Relaxed structures: Au2CdGeTe4

In Au2CdGeTe4, every Te atom was replaced by S or Se. Each began in the structure of Au2CdGeTe4, and the atoms and the lattice relaxed within its symmetry.

Au2CdGeTe4 (Amm2), relaxed in BEEF-vdW (VASP):
{"group": "Amm2", "cell": {"a": 4.7, "b": 9.114, "c": 12.659}, "sites": [["Au", "4e", 0.5, 0.2464, 0.2502], ["Cd", "2a", 0, 0, 0.0028], ["Ge", "2a", 0, 0, 0.5014], ["Te", "2b", 0.5, 0, 0.1258], ["Te", "2b", 0.5, 0, 0.6283], ["Te", "4d", 0, 0.2391, 0.3706]]}

Au2CdGeS4 (Amm2), unstable to distortion according to a learned potential, relaxed in PBEsol (VASP):
{"group": "Amm2", "cell": {"a": 4.056, "b": 8.084, "c": 10.927}, "sites": [["Au", "4e", 0.5, 0.2459, 0.7439], ["Cd", "2a", 0, 0, 0.0027], ["Ge", "2a", 0, 0, 0.4991], ["S", "2b", 0.5, 0, 0.1283], ["S", "2b", 0.5, 0, 0.6243], ["S", "4d", 0, 0.2281, 0.3789]]}

Au2CdGeS4 (Amm2), unstable to distortion according to a learned potential, relaxed in BEEF-vdW (VASP):
{"group": "Amm2", "cell": {"a": 4.114, "b": 8.355, "c": 11.403}, "sites": [["Au", "4e", 0.5, 0.2438, 0.7347], ["Cd", "2a", 0, 0, 0.0055], ["Ge", "2a", 0, 0, 0.4974], ["S", "2b", 0.5, 0, 0.1316], ["S", "2b", 0.5, 0, 0.6236], ["S", "4d", 0, 0.2241, 0.3863]]}

Au2CdGeSe4 (Amm2), unstable to distortion according to a learned potential, relaxed in PBEsol (VASP):
{"group": "Amm2", "cell": {"a": 4.298, "b": 8.349, "c": 11.509}, "sites": [["Au", "4e", 0.5, 0.249, 0.2497], ["Cd", "2a", 0, 0, 0.0027], ["Ge", "2a", 0, 0, 0.5012], ["Se", "2b", 0.5, 0, 0.1251], ["Se", "2b", 0.5, 0, 0.6243], ["Se", "4d", 0, 0.2343, 0.3736]]}

Au2CdGeSe4 (Amm2), unstable to distortion according to a learned potential, relaxed in BEEF-vdW (VASP):
{"group": "Amm2", "cell": {"a": 4.377, "b": 8.524, "c": 12.107}, "sites": [["Au", "4e", 0.5, 0.2486, 0.7472], ["Cd", "2a", 0, 0, 0.0054], ["Ge", "2a", 0, 0, 0.4984], ["Se", "2b", 0.5, 0, 0.1264], ["Se", "2b", 0.5, 0, 0.6204], ["Se", "4d", 0, 0.233, 0.3775]]}
